Relaxed structures: Pb2ZrTiO6

Biaxial strain was applied to Pb2ZrTiO6 in the (001) plane. Positive strain is tensile. The atoms and the rest of the lattice relaxed, so that the only stress is the imposed one.

Pb2ZrTiO6 (I4mm), -1.5% biaxial strain in the (001) plane, relaxed in PBEsol (VASP):
{"group": "I4mm", "cell": {"a": 5.584, "c": 8.521}, "sites": [["O", "2a", 0, 0, 0.0375], ["O", "2a", 0, 0, 0.5542], ["O", "8c", 0.2425, 0.2425, 0.8085], ["Pb", "4b", 0, 0.5, 0.493], ["Ti", "2a", 0, 0, 0.7674], ["Zr", "2a", 0, 0, 0.2649]]}

Pb2ZrTiO6 (I4mm), -0.75% biaxial strain in the (001) plane, relaxed in PBEsol (VASP):
{"group": "I4mm", "cell": {"a": 5.626, "c": 8.395}, "sites": [["O", "2a", 0, 0, 0.0364], ["O", "2a", 0, 0, 0.5526], ["O", "8c", 0.2425, 0.2425, 0.8072], ["Pb", "4b", 0, 0.5, 0.4943], ["Ti", "2a", 0, 0, 0.7697], ["Zr", "2a", 0, 0, 0.2679]]}

Pb2ZrTiO6 (I4mm), +0.75% biaxial strain in the (001) plane, relaxed in PBEsol (VASP):
{"group": "I4mm", "cell": {"a": 5.711, "c": 8.221}, "sites": [["O", "2a", 0, 0, 0.0347], ["O", "2a", 0, 0, 0.5516], ["O", "8c", 0.2428, 0.2428, 0.8054], ["Pb", "4b", 0, 0.5, 0.4949], ["Ti", "2a", 0, 0, 0.774], ["Zr", "2a", 0, 0, 0.2723]]}

Pb2ZrTiO6 (I4mm), +1.5% biaxial strain in the (001) plane, relaxed in PBEsol (VASP):
{"group": "I4mm", "cell": {"a": 5.754, "c": 8.157}, "sites": [["O", "2a", 0, 0, 0.0342], ["O", "2a", 0, 0, 0.5515], ["O", "8c", 0.243, 0.243, 0.8048], ["Pb", "4b", 0, 0.5, 0.4945], ["Ti", "2a", 0, 0, 0.7758], ["Zr", "2a", 0, 0, 0.274]]}

Pb2ZrTiO6 (I4mm), +1.5% biaxial strain in the (001) plane, other dimensions held, relaxed in PBEsol (VASP):
{"group": "I4mm", "cell": {"a": 5.754, "c": 8.297}, "sites": [["O", "2a", 0, 0, 0.0368], ["O", "2a", 0, 0, 0.5544], ["O", "8c", 0.243, 0.243, 0.8065], ["Pb", "4b", 0, 0.5, 0.4909], ["Ti", "2a", 0, 0, 0.7735], ["Zr", "2a", 0, 0, 0.2714]]}
